Computed properties of HfZr4AlN6 (Pm)

This crystal was modelled from HfZr4TiN6 (Pm; itself made from ZrN by substitution) by replacing Ti by Al.

Method
PBEsol: plane-wave DFT (VASP), gave the structure
MACE-MPA-0: machine-learned potential, relaxed for itself

Computing times, on virtual CPUs of a shared server
Method | k-points | One run
PBEsol (VASP) | 6×10×4 | 2 min on 4 CPUs
r2SCAN (VASP) | 6×10×4 | 3 min on 8 CPUs
MACE-MPA-0 | n/a | under 1 s on 1 CPU
One run is the wall time to compute the 12-atom cell from scratch, at fixed geometry with those k-points, plus any analysis of its bands, orbitals and charges, which differs between methods.

The density of states is a broadened average over interpolated bands, and can be 20% or more from the value at the Fermi level itself.

Structure
data_HfZr4AlN6
_symmetry_space_group_name_H-M 'Pm'
_symmetry_Int_Tables_number 6
_cell_length_a 5.519
_cell_length_b 3.148
_cell_length_c 7.764
_cell_angle_alpha 90
_cell_angle_beta 90.22
_cell_angle_gamma 90
loop_
_atom_site_label
_atom_site_fract_x
_atom_site_fract_y
_atom_site_fract_z
N1 0.0214 0 0.0058
N2 0.6471 0 0.3224
N3 0.3288 0 0.6712
N4 0.4792 0.5 0.0151
N5 0.184 0.5 0.3154
N6 0.8391 0.5 0.6694
Al1 0.3328 0 0.167
Zr1 0.998 0 0.4995
Zr2 0.6683 0 0.833
Zr3 0.8317 0.5 0.1663
Zr4 0.5037 0.5 0.4989
Hf1 0.1658 0.5 0.8361

Properties
Property | PBEsol | MACE-MPA-0
Formation energy (eV/atom) | −1.787 | −1.571
Volume per atom (Å³) | 11.24 | 11.64
Bulk modulus (GPa) | n/a | 241
Density of states within 0.4 eV of E_F (states/eV per atom) | 0.27 | n/a

It has no band gap in PBEsol, and the states at the Fermi level are mainly Zr d.

Stability
At 0 K, MACE-MPA-0 finds no imaginary vibration in a supercell of 24 atoms.